Computed properties of FePd7 (Fm-3m)

The starting structure is a calculated one from the Open Quantum Materials Database.

VASP relaxed the cell in PBEsol, with PBE PAW potentials (Fe, Pd), a 450 eV cutoff, Gaussian smearing of 0.1 eV. That geometry also served for the hybrid HSE06 (our DFT code).

Computing times, on virtual CPUs of a shared AMD EPYC server
Method | k-points | One run
PBEsol (VASP) | 9×9×9 | not given
TM (VASP) | 9×9×9 | not given
r2SCAN (our DFT code) | 9×9×9 | 47 s on 1 CPU
HSE06 (our DFT code) | 7×7×7 | 51 s on 12 CPUs
PBEsol+DMFT (w2dynamics) | 8×8×8 | not given
One run is the wall time to compute the 8-atom cell from scratch, at fixed geometry with those k-points, plus any analysis of its bands, orbitals and charges, which differs between methods. DMFT's k-points and times are for primitive cells, which can have fewer atoms, and one run covers its bands and all the iterations of its loop.

The orbital moments come from the runs for the magnetic anisotropy, which add spin-orbit coupling to each method's collinear density on a finer k-mesh than the one listed (in the first method, 10×10×10), with the spins along a cube axis. The element is Fe. Such a moment is a mean over its atoms, is positive along an atom's spin, and counts only what lies near the atom, in a way that differs between programs. In tests, PBEsol's were about right for Ni, but 25 to 40% below the measured ones for Fe and Co. HSE06 tends to make a metal's bands too wide and its moments too large, so a GGA is often nearer to measurement. Bulk FePd7 was computed with parallel spins. At its relaxed geometry under PBEsol, the lower of two antiparallel starts ends about 45 meV per magnetic atom higher, and no other order was tried.

The crystal is cubic (Fm-3m). Its primitive cell in JSON:
{"lattice_angstrom": [[-2.7238, -3.8521, 2.7238], [2.7238, -3.8521, 2.7238], [0.0, 0.0, 5.4477]], "species": ["Fe", "Pd", "Pd", "Pd", "Pd", "Pd", "Pd", "Pd"], "fractional": [[0.0, 0.0, 0.0], [0.5, 0.5, 0.5], [0.5, 0.0, 0.0], [0.5, 0.0, 0.5], [0.0, 0.5, 0.5], [0.0, 0.5, 0.0], [0.5, 0.5, 0.0], [0.0, 0.0, 0.5]]}

Property | PBEsol | HSE06
Formation energy (eV/atom) | −0.034 | n/a
Spin moment per atom (μB) | 0.65 | 0.74
Volume per atom (Å³) | 14.29 | n/a
Orbital moment of the most magnetic element (μB) | 0.077 | n/a

It has no band gap in PBEsol, and the states at the Fermi level are mainly Pd d. It has none in HSE06 either. Dynamical mean-field theory (PBEsol+DMFT in w2dynamics; U = 6.6 eV and J = 0.82 eV on Fe d; U = 5.1 eV and J = 0.7 eV on Pd d) describes the paramagnet at 600 K. Such results depend on U and J. The paramagnet is a metal whose carriers scatter strongly off the large moments of Fe, so no mass enhancement is given. It has unscreened d moments of up to 3.2 μB.

At 0 K, PBEsol finds no imaginary vibration at the zone centre.